Relaxed structures: Ta3Nb5P8

One point defect at a time was put into Ta3Nb5P8: P vacancy (site 3 of 6); Ta-on-Nb antisite (site 2 of 4); Ta vacancy (site 1 of 2). The perfect cell has 32 atoms. Its lattice was held, and the atoms relaxed.

Ta3Nb5P8 (Amm2), relaxed in BEEF-vdW (VASP):
{"group": "Amm2", "cell": {"a": 3.341, "b": 6.679, "c": 22.846}, "sites": [["Nb", "2a", 0, 0, 0.3748], ["Nb", "2a", 0, 0, 0.8748], ["Nb", "2b", 0.5, 0, 0.2499], ["Nb", "4d", 0, 0.25, 0], ["P", "2a", 0, 0, 0.0839], ["P", "2a", 0, 0, 0.5837], ["P", "2b", 0.5, 0, 0.4586], ["P", "2b", 0.5, 0, 0.9586], ["P", "4d", 0, 0.2499, 0.2087], ["P", "4e", 0.5, 0.25, 0.3336], ["Ta", "2b", 0.5, 0, 0.75], ["Ta", "4e", 0.5, 0.2495, 0.6252]]}

Ta3Nb5P8 (Amm2), relaxed in r2SCAN+D3(BJ)-ATM (our DFT code):
{"group": "Amm2", "cell": {"a": 3.324, "b": 6.645, "c": 22.798}, "sites": [["Nb", "2a", 0, 0, 0.3748], ["Nb", "2a", 0, 0, 0.8748], ["Nb", "2b", 0.5, 0, 0.2498], ["Nb", "4d", 0, 0.25, 0.0002], ["P", "2a", 0, 0, 0.0841], ["P", "2a", 0, 0, 0.5839], ["P", "2b", 0.5, 0, 0.4586], ["P", "2b", 0.5, 0, 0.9586], ["P", "4d", 0, 0.2495, 0.7086], ["P", "4e", 0.5, 0.2499, 0.8334], ["Ta", "2b", 0.5, 0, 0.75], ["Ta", "4e", 0.5, 0.2495, 0.6253]]}

Ta3Nb5P8 (Amm2), relaxed in HSE06 (our DFT code):
{"group": "Amm2", "cell": {"a": 3.322, "b": 6.624, "c": 22.735}, "sites": [["Nb", "2a", 0, 0, 0.2504], ["Nb", "2b", 0.5, 0, 0.3748], ["Nb", "2b", 0.5, 0, 0.8748], ["Nb", "4e", 0.5, 0.25, 0.9999], ["P", "2a", 0, 0, 0.4583], ["P", "2a", 0, 0, 0.9583], ["P", "2b", 0.5, 0, 0.0835], ["P", "2b", 0.5, 0, 0.5834], ["P", "4d", 0, 0.2499, 0.3337], ["P", "4e", 0.5, 0.2497, 0.2089], ["Ta", "2a", 0, 0, 0.7506], ["Ta", "4d", 0, 0.2496, 0.6253]]}

A neutral P vacancy (site 3 of 6) in Ta3Nb5P8 (Amm2), 32-atom cell, relaxed in r2SCAN (our DFT code):
{"group": "Imm2", "cell": {"a": 6.664, "b": 6.668, "c": 22.877}, "sites": [["Nb", "2a", 0, 0, 0.7504], ["Nb", "2b", 0, 0.5, 0.7497], ["Nb", "4d", 0, 0.2512, 0.6249], ["Nb", "4d", 0, 0.2558, 0.1249], ["Nb", "8e", 0.2484, 0.2458, 0.5001], ["P", "2a", 0, 0, 0.5408], ["P", "2b", 0, 0.5, 0.0413], ["P", "2b", 0, 0.5, 0.5404], ["P", "4c", 0.2442, 0, 0.1647], ["P", "4c", 0.249, 0, 0.6669], ["P", "4d", 0, 0.2485, 0.9172], ["P", "4d", 0, 0.2493, 0.4169], ["P", "8e", 0.2496, 0.2491, 0.2916], ["Ta", "2a", 0, 0, 0.2495], ["Ta", "2b", 0, 0.5, 0.2502], ["Ta", "4c", 0.2494, 0, 0.375], ["Ta", "4c", 0.2499, 0.5, 0.3748]]}

A neutral P vacancy (site 3 of 6) in Ta3Nb5P8 (Amm2), 32-atom cell, relaxed in PBEsol (our DFT code):
{"group": "Imm2", "cell": {"a": 6.625, "b": 6.633, "c": 22.61}, "sites": [["Nb", "2a", 0, 0, 0.7502], ["Nb", "2b", 0, 0.5, 0.7494], ["Nb", "4d", 0, 0.2505, 0.6249], ["Nb", "4d", 0, 0.2544, 0.1248], ["Nb", "8e", 0.2495, 0.2469, 0.5005], ["P", "2a", 0, 0, 0.5406], ["P", "2b", 0, 0.5, 0.0411], ["P", "2b", 0, 0.5, 0.5405], ["P", "4c", 0.2448, 0, 0.1646], ["P", "4c", 0.249, 0, 0.6664], ["P", "4d", 0, 0.2486, 0.9172], ["P", "4d", 0, 0.2494, 0.4173], ["P", "8e", 0.2499, 0.2509, 0.7914], ["Ta", "2a", 0, 0, 0.2495], ["Ta", "2b", 0, 0.5, 0.25], ["Ta", "4c", 0.2493, 0, 0.3752], ["Ta", "4c", 0.2498, 0.5, 0.3749]]}

A neutral P vacancy (site 3 of 6) in Ta3Nb5P8 (Amm2), 32-atom cell, relaxed in BEEF-vdW (VASP):
{"group": "Imm2", "cell": {"a": 6.679, "b": 6.682, "c": 22.846}, "sites": [["Nb", "2a", 0, 0, 0.7494], ["Nb", "2b", 0, 0.5, 0.7501], ["Nb", "4d", 0, 0.2454, 0.1247], ["Nb", "4d", 0, 0.2493, 0.6249], ["Nb", "8e", 0.2493, 0.2531, 0.5005], ["P", "2a", 0, 0, 0.0412], ["P", "2a", 0, 0, 0.5406], ["P", "2b", 0, 0.5, 0.5406], ["P", "4c", 0.2446, 0.5, 0.1646], ["P", "4c", 0.249, 0.5, 0.6665], ["P", "4d", 0, 0.2505, 0.4173], ["P", "4d", 0, 0.2515, 0.9173], ["P", "8e", 0.2498, 0.2491, 0.7914], ["Ta", "2a", 0, 0, 0.25], ["Ta", "2b", 0, 0.5, 0.2494], ["Ta", "4c", 0.2493, 0.5, 0.3752], ["Ta", "4c", 0.2498, 0, 0.3748]]}

A neutral P vacancy (site 3 of 6) in Ta3Nb5P8 (Amm2), 32-atom cell, relaxed in r2SCAN+D3(BJ)-ATM (our DFT code):
{"group": "Imm2", "cell": {"a": 6.645, "b": 6.648, "c": 22.798}, "sites": [["Nb", "2a", 0, 0, 0.7503], ["Nb", "2b", 0, 0.5, 0.7496], ["Nb", "4d", 0, 0.251, 0.6249], ["Nb", "4d", 0, 0.2554, 0.1248], ["Nb", "8e", 0.2489, 0.2462, 0.5001], ["P", "2a", 0, 0, 0.5407], ["P", "2b", 0, 0.5, 0.0412], ["P", "2b", 0, 0.5, 0.5405], ["P", "4c", 0.2443, 0, 0.1647], ["P", "4c", 0.249, 0, 0.6669], ["P", "4d", 0, 0.2484, 0.9172], ["P", "4d", 0, 0.2494, 0.417], ["P", "8e", 0.2497, 0.2491, 0.2916], ["Ta", "2a", 0, 0, 0.2495], ["Ta", "2b", 0, 0.5, 0.2502], ["Ta", "4c", 0.2493, 0, 0.3751], ["Ta", "4c", 0.2499, 0.5, 0.3748]]}

A neutral Ta-on-Nb antisite (site 2 of 4) in Ta3Nb5P8 (Amm2), 32-atom cell, relaxed in r2SCAN (our DFT code):
32
Lattice="0 6.664 0 6.6675 0 0 -3.3338 3.332 -11.4384" pbc="T T T"
Nb 0 4.997 -11.434
Nb 3.334 4.999 -11.434
Nb 0 8.331 -11.434
Nb 3.334 8.328 -11.434
P 0 3.332 -9.516
P 3.334 3.332 -9.516
P 0 6.664 -9.52
P 3.334 6.664 -9.52
Ta -1.667 5.001 -8.571
Ta 1.667 5.001 -8.571
Ta -1.667 8.327 -8.571
Ta 1.667 8.327 -8.571
P 0 5 -6.669
P 3.334 5.003 -6.666
P 0 8.328 -6.669
P 3.334 8.325 -6.666
Nb -1.667 3.332 -5.722
Nb 1.667 3.332 -5.722
Ta -1.663 6.664 -5.718
Ta 1.663 6.664 -5.718
P 1.665 1.663 -3.81
P 5.003 1.663 -3.81
P 1.665 5.001 -3.81
P 5.003 5.001 -3.81
Nb 0 3.332 -2.857
Nb 3.334 3.332 -2.866
Ta 0 6.664 -2.867
Nb 3.334 6.664 -2.863
P 1.664 6.664 -0.952
P 5.003 6.664 -0.952
P 1.669 3.332 -0.946
P 4.999 3.332 -0.946

A neutral Ta-on-Nb antisite (site 2 of 4) in Ta3Nb5P8 (Amm2), 32-atom cell, relaxed in PBEsol (our DFT code):
32
Lattice="0 6.6251 0 6.633 0 0 -3.3165 3.3126 -11.3052" pbc="T T T"
P 0 3.313 -9.409
P 3.317 3.313 -9.409
P 0 6.625 -9.412
P 3.317 6.625 -9.413
Ta -1.658 4.971 -8.472
Ta 1.658 4.971 -8.472
Ta -1.658 8.279 -8.472
Ta 1.658 8.279 -8.472
P 0 4.967 -6.585
P 3.317 4.971 -6.583
P 0 8.284 -6.585
P 3.317 8.28 -6.583
Nb -1.659 3.313 -5.654
Nb 1.659 3.313 -5.654
Ta -1.655 6.625 -5.652
Ta 1.655 6.625 -5.652
P 1.658 1.656 -3.76
P 4.975 1.656 -3.76
P 1.658 4.969 -3.76
P 4.975 4.969 -3.76
Nb 0 3.313 -2.824
Nb 3.317 3.313 -2.839
Ta 0 6.625 -2.84
Nb 3.317 6.625 -2.829
P 1.658 3.313 -0.934
P 4.975 3.313 -0.934
P 1.658 6.625 -0.939
P 4.975 6.625 -0.939
Nb 0 1.657 -0.002
Nb 3.317 1.656 -0.002
Nb 0 4.968 -0.002
Nb 3.317 4.969 -0.002

A neutral Ta-on-Nb antisite (site 2 of 4) in Ta3Nb5P8 (Amm2), 32-atom cell, relaxed in BEEF-vdW (VASP):
32
Lattice="0 6.6792 0 6.6819 0 0 -3.341 3.3396 -11.423" pbc="T T T"
P 0 3.34 -9.508
P 3.341 3.34 -9.508
P 0 6.679 -9.511
P 3.341 6.679 -9.512
Ta -1.671 5.012 -8.563
Ta 1.671 5.012 -8.563
Ta -1.671 8.346 -8.563
Ta 1.671 8.346 -8.563
P 0 5.007 -6.656
P 3.341 5.011 -6.654
P 3.341 8.348 -6.654
P 0 8.351 -6.656
Nb -1.671 3.34 -5.713
Nb 1.671 3.34 -5.713
Ta -1.667 6.679 -5.71
Ta 1.667 6.679 -5.71
P 1.671 1.67 -3.801
P 5.011 1.67 -3.801
P 1.671 5.01 -3.801
P 5.011 5.01 -3.801
Nb 0 3.34 -2.853
Nb 3.341 3.34 -2.864
Ta 0 6.679 -2.865
Nb 3.341 6.679 -2.858
P 1.671 3.34 -0.943
P 5.011 3.34 -0.943
P 1.67 6.679 -0.948
P 5.012 6.679 -0.948
Nb 0 1.671 0
Nb 3.341 1.67 0
Nb 0 5.008 0
Nb 3.341 5.009 0

A neutral Ta-on-Nb antisite (site 2 of 4) in Ta3Nb5P8 (Amm2), 32-atom cell, relaxed in r2SCAN+D3(BJ)-ATM (our DFT code):
32
Lattice="0 6.6452 0 6.6479 0 0 -3.324 3.3226 -11.3989" pbc="T T T"
Nb 0 4.983 -11.395
Nb 3.324 4.985 -11.396
Nb 0 8.307 -11.395
Nb 3.324 8.305 -11.396
P 0 3.323 -9.484
P 3.324 3.323 -9.484
P 0 6.645 -9.488
P 3.324 6.645 -9.488
Ta -1.662 4.987 -8.542
Ta 1.662 4.987 -8.542
Ta -1.662 8.303 -8.542
Ta 1.662 8.303 -8.542
P 0 4.985 -6.645
P 3.324 4.988 -6.643
P 0 8.305 -6.645
P 3.324 8.302 -6.643
Nb -1.662 3.323 -5.702
Nb 1.662 3.323 -5.702
Ta -1.658 6.645 -5.698
Ta 1.658 6.645 -5.698
P 1.66 1.659 -3.797
P 4.988 1.659 -3.797
P 1.66 4.986 -3.797
P 4.988 4.986 -3.797
Nb 3.324 3.323 -2.857
Ta 0 6.645 -2.858
Nb 3.324 6.645 -2.853
Nb 0 3.323 -2.847
P 1.664 3.323 -0.942
P 4.984 3.323 -0.942
P 1.66 6.645 -0.949
P 4.988 6.645 -0.949

A neutral Ta-on-Nb antisite (site 2 of 4) in Ta3Nb5P8 (Amm2), 32-atom cell, relaxed in HSE06 (our DFT code):
32
Lattice="0 6.6241 0 6.6436 0 0 -3.3218 3.312 -11.3674" pbc="T T T"
P 0 3.312 -9.47
P 3.322 3.312 -9.469
P 0 6.624 -9.472
P 3.322 6.624 -9.472
Ta -1.66 4.97 -8.519
Ta 1.66 4.97 -8.519
Ta -1.66 8.278 -8.519
Ta 1.66 8.278 -8.519
P 0 4.965 -6.619
P 3.322 4.967 -6.619
P 0 8.283 -6.619
P 3.322 8.281 -6.619
Nb 1.662 3.312 -5.673
Nb 4.981 3.312 -5.673
Ta 1.659 6.624 -5.671
Ta 4.984 6.624 -5.671
P 1.661 1.656 -3.781
P 4.983 1.656 -3.781
P 1.661 4.968 -3.781
P 4.983 4.968 -3.781
Nb 0 3.312 -2.845
Nb 3.322 3.312 -2.846
Ta 0 6.624 -2.846
Nb 3.322 6.624 -2.846
P 1.662 3.312 -0.947
P 4.982 3.312 -0.947
P 1.659 6.624 -0.949
P 4.985 6.624 -0.949
Nb 0 1.659 -0.003
Nb 3.322 1.657 -0.004
Nb 0 4.966 -0.003
Nb 3.322 4.968 -0.004

A neutral Ta vacancy (site 1 of 2) in Ta3Nb5P8 (Amm2), 32-atom cell, relaxed in r2SCAN (our DFT code):
31
Lattice="0 6.664 0 6.6675 0 0 -3.3338 3.332 -11.4384" pbc="T T T"
Nb -3.279 4.997 -11.395
Nb -0.055 4.997 -11.395
Nb 0.022 8.329 -11.415
Nb 3.311 8.329 -11.415
P 0.012 3.315 -9.498
P 3.322 3.315 -9.498
P 0.013 6.677 -9.502
P 3.321 6.677 -9.502
Ta -1.667 5.001 -8.595
Ta -1.667 8.325 -8.578
Ta 1.667 8.324 -8.607
P -0.012 5.007 -6.739
P 3.346 5.007 -6.739
P 0.042 8.325 -6.674
P 3.292 8.325 -6.674
Nb 1.667 3.345 -5.726
Nb -1.667 3.376 -5.74
Ta -1.667 6.627 -5.736
Ta 1.667 6.65 -5.717
P 1.667 1.667 -3.815
P 5.001 1.667 -3.844
P 1.667 4.999 -3.808
P 5.001 5 -3.803
Nb 0.002 3.327 -2.851
Nb 3.332 3.327 -2.851
Nb 0.002 6.671 -2.852
Nb 3.332 6.671 -2.852
P 5.001 3.289 -0.928
P 1.667 3.355 -0.943
P 1.667 6.639 -0.944
P 5.001 6.705 -0.928

A neutral Ta vacancy (site 1 of 2) in Ta3Nb5P8 (Amm2), 32-atom cell, relaxed in PBEsol (our DFT code):
31
Lattice="0 6.6251 0 6.633 0 0 -3.3165 3.3126 -11.3052" pbc="T T T"
Nb -3.277 4.967 -11.272
Nb -0.04 4.967 -11.272
Nb 0.022 8.28 -11.288
Nb 3.294 8.28 -11.288
P 0.031 3.312 -9.383
P 3.286 3.312 -9.383
P 0.032 6.622 -9.385
P 3.284 6.622 -9.385
Ta -1.658 4.971 -8.502
Ta -1.658 8.277 -8.487
Ta 1.658 8.277 -8.499
P 0.006 4.973 -6.68
P 3.31 4.973 -6.68
P 0.03 8.281 -6.587
P 3.286 8.281 -6.587
Nb 1.658 3.326 -5.652
Nb -1.658 3.357 -5.672
Ta -1.658 6.586 -5.67
Ta 1.658 6.612 -5.647
P 1.658 1.658 -3.764
P 4.975 1.658 -3.795
P 1.658 4.968 -3.76
P 4.975 4.97 -3.755
Nb 0.002 3.308 -2.82
Nb 3.315 3.308 -2.82
Nb 0.002 6.631 -2.821
Nb 3.314 6.631 -2.821
P 1.658 3.336 -0.925
P 4.975 3.271 -0.916
P 1.658 6.6 -0.926
P 4.975 6.665 -0.917

A neutral Ta vacancy (site 1 of 2) in Ta3Nb5P8 (Amm2), 32-atom cell, relaxed in BEEF-vdW (VASP):
31
Lattice="0 6.6792 0 6.6819 0 0 -3.341 3.3396 -11.423" pbc="T T T"
Nb -3.292 5.008 -11.389
Nb -0.049 5.008 -11.389
Nb 0.02 8.348 -11.405
Nb 3.321 8.348 -11.405
P 0.024 3.333 -9.487
P 3.317 3.333 -9.487
P 0.025 6.682 -9.49
P 3.316 6.682 -9.49
Ta -1.67 5.012 -8.589
Ta -1.67 8.345 -8.577
Ta 1.67 8.344 -8.595
P 0 5.014 -6.74
P 3.341 5.014 -6.74
P 0.034 8.349 -6.658
P 3.307 8.349 -6.658
Nb -1.67 3.386 -5.729
Nb 1.67 3.352 -5.711
Ta -1.67 6.639 -5.727
Ta 1.67 6.667 -5.705
P 1.67 1.672 -3.802
P 5.011 1.671 -3.835
P 1.67 5.009 -3.797
P 5.011 5.01 -3.792
Nb 0.002 3.335 -2.845
Nb 3.339 3.335 -2.845
Nb 0.001 6.686 -2.846
Nb 3.34 6.686 -2.846
P 5.011 3.299 -0.927
P 1.67 3.362 -0.939
P 1.67 6.654 -0.94
P 5.011 6.718 -0.928

A neutral Ta vacancy (site 1 of 2) in Ta3Nb5P8 (Amm2), 32-atom cell, relaxed in r2SCAN+D3(BJ)-ATM (our DFT code):
31
Lattice="0 6.6452 0 6.6479 0 0 -3.324 3.3226 -11.3989" pbc="T T T"
Nb -3.271 4.982 -11.355
Nb -0.053 4.982 -11.355
Nb 0.023 8.305 -11.375
Nb 3.301 8.305 -11.375
P 0.017 3.31 -9.463
P 3.307 3.31 -9.463
P 0.018 6.654 -9.467
P 3.306 6.654 -9.467
Ta -1.662 4.986 -8.566
Ta -1.662 8.302 -8.55
Ta 1.662 8.301 -8.575
P -0.007 4.992 -6.722
P 3.331 4.992 -6.722
P 0.04 8.302 -6.65
P 3.284 8.302 -6.65
Nb 1.662 3.336 -5.707
Nb -1.662 3.367 -5.722
Ta -1.662 6.607 -5.718
Ta 1.662 6.631 -5.698
P 1.662 1.662 -3.801
P 4.986 1.662 -3.831
P 1.662 4.984 -3.795
P 4.986 4.986 -3.791
Nb 0.002 3.318 -2.842
Nb 3.322 3.318 -2.842
Nb 0.002 6.652 -2.843
Nb 3.322 6.652 -2.843
P 1.662 3.346 -0.939
P 4.986 3.28 -0.924
P 1.662 6.619 -0.94
P 4.986 6.686 -0.924

A neutral Ta vacancy (site 1 of 2) in Ta3Nb5P8 (Amm2), 32-atom cell, relaxed in HSE06 (our DFT code):
31
Lattice="0 6.6241 0 6.6436 0 0 -3.3218 3.312 -11.3674" pbc="T T T"
Nb -3.264 4.967 -11.331
Nb -0.058 4.967 -11.331
Nb 0.026 8.28 -11.349
Nb 3.296 8.28 -11.349
P 0.026 3.299 -9.444
P 3.296 3.299 -9.444
P 0.026 6.635 -9.448
P 3.296 6.635 -9.448
Ta -1.661 4.97 -8.556
Ta -1.661 8.276 -8.534
Ta 1.661 8.276 -8.547
P -0.006 4.969 -6.715
P 3.328 4.969 -6.715
P 0.036 8.282 -6.629
P 3.286 8.282 -6.629
Nb 1.661 3.322 -5.689
Nb -1.661 3.355 -5.703
Ta -1.661 6.586 -5.7
Ta 1.661 6.613 -5.685
P 1.661 1.658 -3.781
P 4.983 1.658 -3.812
P 1.661 4.967 -3.775
P 4.983 4.967 -3.771
Nb 0.003 3.307 -2.828
Nb 3.319 3.307 -2.828
Nb 0.003 6.63 -2.829
Nb 3.319 6.63 -2.829
P 1.661 3.337 -0.929
P 4.983 3.264 -0.914
P 1.661 6.598 -0.932
P 4.983 6.671 -0.916
